Computed properties of Hf4ZrNbN6 (P3m1)

The starting structure is that of HfN (Fm-3m), with 1/6 of the Hf replaced by Nb and 1/6 of the Hf replaced by Zr in one ordered arrangement.

r2SCAN: meta-GGA DFT (VASP), gave the structure
PBE: plane-wave DFT (VASP), relaxed for itself
PET-OMat-S: machine-learned potential, relaxed for itself

Computing times, on virtual CPUs of a shared server
Method | k-points | One run
r2SCAN (VASP) | 12×12×2 | not given
r2SCAN (GPAW) | 12×12×2 | 16 min on 8 CPUs
PBE (VASP) | 12×12×2 | not given
SCAN (VASP) | 12×12×2 | not given
PET-OMat-S | n/a | under 1 s on 1 CPU
One run is the wall time to compute the 12-atom cell from scratch, at fixed geometry with those k-points, plus any analysis of its bands, orbitals and charges, which differs between methods.

The density of states is a broadened average over interpolated bands, and can be 20% or more from the value at the Fermi level itself.

Property | Method and value
Formation energy (eV/atom) | r2SCAN gives −1.864, PBE gives −1.640, PET-OMat-S gives −1.680
Volume per atom (Å³) | r2SCAN gives 11.47, PBE gives 11.60, PET-OMat-S gives 11.63
Bulk modulus (GPa) | PET-OMat-S gives 253
Density of states within 0.4 eV of E_F (states/eV per atom) | r2SCAN gives 0.31, PBE gives 0.33

It has no band gap in r2SCAN, and the states at the Fermi level are mainly Hf d and Nb d.

At 0 K, PET-OMat-S finds it unstable, with imaginary vibration in a supercell of 48 atoms (down to 148i cm⁻¹).

The crystal is trigonal (P3m1). Its primitive cell in POSCAR format:
Hf4ZrNbN6
1.0
-3.1844 0 0
1.5922 -2.7578 0
0 0 15.6724
N Zr Nb Hf
6 1 1 4
Direct
0.3333 0.6667 0.9141
0 0 0.7533
0.6667 0.3333 0.585
0.3333 0.6667 0.4222
0 0 0.2419
0.6667 0.3333 0.0834
0.6667 0.3333 0.3329
0 0 0.9987
0.6667 0.3333 0.8367
0.3333 0.6667 0.6684
0 0 0.5011
0.3333 0.6667 0.1623